Computed properties of FePtF6 (P-31c)

This crystal was modelled from CoPtF6 (P-31c) by replacing Co by Fe.

Structure relaxed by r2SCAN in our DFT code. Relaxed separately: PBEsol (our DFT code) and the machine-learned potential MACE-MPA-0.

Computing times, on virtual CPUs of a shared Intel Xeon server
Method | k-points | One run
r2SCAN (our DFT code) | 7×7×4 | 3.3 min on 1 CPU
PBEsol (our DFT code) | 7×7×4 | 1.7 min on 1 CPU
r2SCAN+rVV10 (our DFT code) | 7×7×4 | 2.1 min on 1 CPU
HSE06 (VASP) | 4×4×2 | not given
MACE-MPA-0 | n/a | under 1 s on 1 CPU
One run is the wall time to compute the 16-atom cell from scratch, at fixed geometry with those k-points, plus any analysis of its bands, orbitals and charges, which differs between methods.

The density of states is a broadened average over interpolated bands, and can be 20% or more from the value at the Fermi level itself. Bulk FePtF6 was computed with parallel spins. At its relaxed geometry under PBEsol, one antiparallel start ends about 155 meV per magnetic atom higher, and no other order was tried. A review of the runs doubts the band gap and density of states from HSE06 (VASP), as the run may have ended in a false, metastable or unconverged electronic or spin state.

data_FePtF6
_symmetry_space_group_name_H-M 'P-31c'
_symmetry_Int_Tables_number 163
_cell_length_a 4.947
_cell_length_b 4.947
_cell_length_c 9.355
_cell_angle_alpha 90
_cell_angle_beta 90
_cell_angle_gamma 120
loop_
_atom_site_label
_atom_site_fract_x
_atom_site_fract_y
_atom_site_fract_z
F1 0.0203 0.3411 0.1278
Fe1 0.3333 0.6667 0.25
Pt1 0 0 0

At 0 K, PBEsol finds it unstable, with imaginary vibration at the zone centre (down to 191i cm⁻¹).

Property | r2SCAN | PBEsol | MACE-MPA-0
Formation energy (eV/atom) | −1.922 | −1.605 | n/a
Spin moment per atom (μB) | 0.50 | 0.50 | n/a
Volume per atom (Å³) | 12.39 | 12.32 | 13.27
Bulk modulus (GPa) | n/a | n/a | 47
Density of states within 0.4 eV of E_F (states/eV per atom) | 0.30 | 0.41 | n/a
Highest phonon at Γ (cm⁻¹) | n/a | 534 | 549

It has no band gap in r2SCAN, and the states at the Fermi level are mainly Pt d, F p and Fe d. The hybrid HISS in our DFT code has no result, as its electronic state failed the program's own checks. The hybrid HSE06 in our DFT code has no result, as its electronic state failed the program's own checks.